Tetragonal TaNbCo2Ag4 from first principles

This crystal was modelled from TaNbCo2Al4 (P-4m2; itself made from TaNbAl6 by substitution) by replacing Al by Ag.

Our DFT code relaxed the cell in r2SCAN, with our DFT code's soft PAW datasets, plane waves to 500 eV, Gaussian smearing of 0.1 eV. That geometry also served for the hybrid HSE06 (our DFT code). A copy was also relaxed with PBEsol (our DFT code) and the machine-learned potential PET-OMat-S.

Computing times, on virtual CPUs of a shared AMD EPYC server
Method | k-points | One run
r2SCAN (our DFT code) | 10×10×5 | 2 min on 1 CPU
r2SCAN (GPAW) | 10×10×5 | not given
PBEsol (our DFT code) | 10×10×5 | 70 s on 1 CPU
LAK (VASP) | 10×10×5 | not given
OFR2 (VASP) | 10×10×5 | not given
HSE06 (our DFT code) | 8×8×4 | 76 s on 6 CPUs
PET-OMat-S | n/a | under 1 s on 1 CPU
One run is the wall time to compute the 8-atom cell from scratch, at fixed geometry with those k-points, plus any analysis of its bands, orbitals and charges, which differs between methods.

A machine-learned potential finds that this structure, once disturbed, distorts and gains at least 29 meV per atom. The properties listed below are for a state with no moment on Co. HSE06 tends to make a metal's bands too wide and its moments too large, so a GGA is often nearer to measurement. The density of states is a broadened average over interpolated bands, and can be 20% or more from the value at the Fermi level itself.

The crystal is tetragonal (P-4m2). Its primitive cell in fractional coordinates:
a, b, c = 4.004, 4.004, 7.604 Å; α, β, γ = 90°, 90°, 90°
Ag 0.5 0.5 0
Ag 0 0 0.5
Ag 0 0.5 0.2508
Ag 0.5 0 0.7492
Co 0.5 0 0.2534
Co 0 0.5 0.7466
Nb 0 0 0
Ta 0.5 0.5 0.5

At 0 K, PBEsol finds it unstable against strain. In r2SCAN it is unstable against its elements.

Property | Method and value
Formation energy (eV/atom) | r2SCAN gives 0.468, PBEsol gives 0.323, PET-OMat-S gives 0.351
Volume per atom (Å³) | r2SCAN gives 15.24, PBEsol gives 14.93, PET-OMat-S gives 15.70
Density of states at E_F (states/eV per atom) | r2SCAN gives 0.96, HSE06 gives 0.48, PBEsol gives 0.99
Highest phonon at Γ (cm⁻¹) | PBEsol gives 217, PET-OMat-S gives 206

It has no band gap in r2SCAN, and the states at the Fermi level are mainly Co d and Nb d. It has none in HSE06 either.